Relaxed structures: UFe4Al8

One point defect at a time was put into UFe4Al8: Fe-on-Al antisite (12-fold site); H interstitial. The perfect cell has 26 atoms. In each cell the atoms and the lattice relaxed.

A neutral H interstitial in UFe4Al8 (C2/m), 26-atom cell, spin-polarized, relaxed in PBEsol:
27
Lattice="4.3097 -4.3092 -2.4736 -4.3124 -4.3122 2.474 -4.3135 -4.3117 -7.4233" pbc="T T T"
Al -1.922 -8.627 -7.413
Al -0.033 -6.74 -7.412
H -2.861 -5.797 -7.421
Fe -2.193 -10.781 -6.179
Fe 2.12 -6.463 -6.18
Fe -2.16 -6.501 -6.128
Al -5.698 -8.592 -4.942
Al -2.991 -8.634 -4.94
U -0.05 -8.613 -4.943
Al -4.349 -6.177 -4.941
Al -0.028 -5.669 -4.94
Al -2.468 -4.307 -4.94
Fe -2.194 -6.469 -3.708
Fe 2.116 -6.464 -3.704
Al -1.926 -8.622 -2.47
Al -4.348 -7.25 -2.468
Al -0.042 -6.735 -2.471
Al -1.416 -4.311 -2.468
Al 1.302 -4.324 -2.47
U 4.224 -4.259 -2.466
Fe -2.189 -6.473 -1.228
Fe 2.114 -6.471 -1.228
Al -4.355 -6.191 0.004
Al -0.025 -5.654 0.005
Al -2.487 -4.313 0.004
Al -0.072 -2.958 0.006
Fe -2.152 -6.509 1.188
